Relaxed structures: HfMnIr2

One point defect at a time was put into HfMnIr2: Ir-on-Mn antisite; Ir vacancy (site 1 of 2). The perfect cell has 32 atoms. Its lattice was held, and the atoms relaxed.

HfMnIr2 (started in Pmmm), spin-polarized, relaxed in r2SCAN+rVV10:
{"group": "P4/mmm", "cell": {"a": 4.168, "c": 3.553}, "sites": [["Hf", "1a", 0, 0, 0], ["Ir", "2e", 0, 0.5, 0.5], ["Mn", "1c", 0.5, 0.5, 0]]}

A neutral Ir-on-Mn antisite in HfMnIr2 (Pmmm), 32-atom cell, spin-polarized, relaxed in r2SCAN:
{"group": "Fmmm", "cell": {"a": 8.387, "b": 14.209, "c": 16.76}, "sites": [["Hf", "16j", 0.25, 0.25, 0.1282], ["Hf", "16n", 0.241, 0, 0.1193], ["Ir", "4a", 0, 0, 0], ["Ir", "16k", 0.25, 0.121, 0.25], ["Ir", "16m", 0, 0.123, 0.3749], ["Ir", "16m", 0, 0.1292, 0.1251], ["Ir", "16o", 0.2482, 0.1314, 0], ["Mn", "4b", 0, 0, 0.5], ["Mn", "8c", 0, 0.25, 0.25], ["Mn", "8h", 0, 0.2464, 0.5], ["Mn", "8i", 0, 0, 0.2509]]}

A neutral Ir-on-Mn antisite in HfMnIr2 (Pmmm), 32-atom cell, spin-polarized, relaxed in PBEsol:
{"group": "Fmmm", "cell": {"a": 8.14, "b": 14.503, "c": 16.347}, "sites": [["Hf", "16j", 0.25, 0.25, 0.128], ["Hf", "16n", 0.2428, 0, 0.1197], ["Ir", "4a", 0, 0, 0], ["Ir", "16k", 0.25, 0.1213, 0.25], ["Ir", "16m", 0, 0.1237, 0.3749], ["Ir", "16m", 0, 0.1286, 0.1255], ["Ir", "16o", 0.2488, 0.1307, 0.5], ["Mn", "4b", 0, 0, 0.5], ["Mn", "8c", 0, 0.25, 0.25], ["Mn", "8h", 0, 0.2474, 0.5], ["Mn", "8i", 0, 0, 0.2513]]}

A neutral Ir-on-Mn antisite in HfMnIr2 (Pmmm), 32-atom cell, spin-polarized, relaxed in r2SCAN+rVV10:
{"group": "Fmmm", "cell": {"a": 8.336, "b": 14.214, "c": 16.67}, "sites": [["Hf", "16j", 0.25, 0.25, 0.1282], ["Hf", "16n", 0.2413, 0, 0.3806], ["Ir", "4b", 0, 0, 0.5], ["Ir", "16k", 0.25, 0.121, 0.25], ["Ir", "16m", 0, 0.1232, 0.1251], ["Ir", "16m", 0, 0.1291, 0.3749], ["Ir", "16o", 0.2486, 0.1313, 0.5], ["Mn", "4a", 0, 0, 0], ["Mn", "8c", 0, 0.25, 0.25], ["Mn", "8h", 0, 0.2467, 0], ["Mn", "8i", 0, 0, 0.2491]]}

A neutral Ir vacancy (site 1 of 2) in HfMnIr2 (Pmmm), 32-atom cell, spin-polarized, relaxed in r2SCAN:
{"group": "Fmmm", "cell": {"a": 8.387, "b": 14.209, "c": 16.76}, "sites": [["Hf", "16m", 0, 0.1222, 0.1232], ["Hf", "16m", 0, 0.1264, 0.375], ["Ir", "4b", 0, 0, 0.5], ["Ir", "8c", 0, 0.25, 0.25], ["Ir", "8h", 0, 0.2462, 0], ["Ir", "8i", 0, 0, 0.2486], ["Ir", "16j", 0.25, 0.25, 0.124], ["Ir", "16n", 0.2473, 0, 0.3741], ["Mn", "16k", 0.25, 0.1264, 0.25], ["Mn", "16o", 0.2477, 0.1213, 0]]}

A neutral Ir vacancy (site 1 of 2) in HfMnIr2 (Pmmm), 32-atom cell, spin-polarized, relaxed in PBEsol:
{"group": "Fmmm", "cell": {"a": 8.14, "b": 14.503, "c": 16.347}, "sites": [["Hf", "16m", 0, 0.121, 0.1226], ["Hf", "16m", 0, 0.127, 0.3754], ["Ir", "4b", 0, 0, 0.5], ["Ir", "8c", 0, 0.25, 0.25], ["Ir", "8h", 0, 0.2448, 0], ["Ir", "8i", 0, 0, 0.2489], ["Ir", "16j", 0.25, 0.25, 0.1244], ["Ir", "16n", 0.2459, 0, 0.3748], ["Mn", "16k", 0.25, 0.1263, 0.25], ["Mn", "16o", 0.2491, 0.1226, 0.5]]}

A neutral Ir vacancy (site 1 of 2) in HfMnIr2 (Pmmm), 32-atom cell, spin-polarized, relaxed in r2SCAN+rVV10:
{"group": "Fmmm", "cell": {"a": 8.336, "b": 14.214, "c": 16.67}, "sites": [["Hf", "16m", 0, 0.122, 0.3769], ["Hf", "16m", 0, 0.1264, 0.125], ["Ir", "4a", 0, 0, 0], ["Ir", "8c", 0, 0.25, 0.25], ["Ir", "8h", 0, 0.2463, 0.5], ["Ir", "8i", 0, 0, 0.2512], ["Ir", "16j", 0.25, 0.25, 0.124], ["Ir", "16n", 0.2472, 0, 0.1258], ["Mn", "16k", 0.25, 0.1264, 0.25], ["Mn", "16o", 0.2477, 0.1213, 0.5]]}
